Crystal record: CoSnCl4F2 (P-1)

CoSnCl4F2 was built from CoSnF6 (R-3) by replacing 66.7% of the F by Cl in an ordered pattern.

Method
Structure relaxed by PBEsol in our DFT code. Also run on that structure: the hybrid HSE06 (VASP) and LDA+U (GPAW; U = 3.3 eV on Co 3d).

Computing times, on virtual CPUs of a shared AMD EPYC server
Method | k-points | One run
PBEsol (our DFT code) | 6×6×6 | 2.5 min on 1 CPU
LDA+U (GPAW) | 6×6×6 | not given
r2SCAN (our DFT code) | 6×6×6 | 2.3 min on 1 CPU
HSEsol (our DFT code) | 3×3×3 | 2.9 min on 1 CPU
HSE06 (VASP) | 3×3×3 | not given
PBEsol+DMFT (w2dynamics) | 8×6×6 | not given
One run is the wall time to compute the 8-atom cell from scratch, at fixed geometry with those k-points, plus any analysis of its bands, orbitals and charges, which differs between methods. Semilocal runs correct the energies, forces and stresses of HSEsol (our DFT code) and HSE06 (VASP) for a coarse k-mesh, and a single run's time leaves them out. DMFT's k-points and times are for primitive cells, which can have fewer atoms, and one run covers its bands and all the iterations of its loop.

The HSE06 k-mesh is coarse, which can put its gap about 0.1 eV off. Bulk CoSnCl4F2 was computed with parallel spins. At its relaxed geometry under PBEsol, the lower of two antiparallel starts ends within 15 meV per magnetic atom, so the true order is left open.

Structure
The crystal is triclinic (P-1). Its primitive cell in JSON:
{"lattice_angstrom": [[3.112, 1.7889, 5.3939], [-2.7474, 2.0788, 5.0878], [0.4316, -3.39, 5.0839]], "species": ["Cl", "Cl", "Cl", "Cl", "F", "F", "Co", "Sn"], "fractional": [[0.1083, 0.3829, 0.7311], [0.8917, 0.6171, 0.2689], [0.3805, 0.7783, 0.1102], [0.6195, 0.2217, 0.8898], [0.7531, 0.1706, 0.3235], [0.2469, 0.8294, 0.6765], [0.0, 0.0, 0.0], [0.5, 0.5, 0.5]]}

Properties
Property | PBEsol | HSE06 | LDA+U
Band gap (eV) | 0.22 | 3.23 | 1.66
Formation energy (eV/atom) | −1.212 | n/a | n/a
Spin moment per atom (μB) | 0.38 | 0.38 | 0.38
Volume per atom (Å³) | 20.11 | n/a | n/a

The PBEsol gap is so narrow that the bands may be crossed or inverted. The machine-learned potential SevenNet-0 disagrees on the volume per atom, giving 22.96 Å³. G0W0@HSE06 in the program VASP has no result, as it failed a test of convergence. Dynamical mean-field theory (PBEsol+DMFT in w2dynamics; U = 8.1 eV and J = 0.88 eV on Co d; a static U of 4 eV on Cl p and 12 eV on F p) describes the paramagnet at 600 K. Such results depend on U and J, and a gap is typically 0.6 eV off. The paramagnet is an insulator, whose states are 72% Co d just below the gap and 5% just above. It has a gap of about 2.2 eV and unscreened d moments of up to 2.9 μB.

Stability
At 0 K, PBEsol finds no imaginary vibration at the zone centre. Its PBEsol energy of mixing from CoSnF6 and CoSnCl6 in the R-3 structure is +31 meV/atom.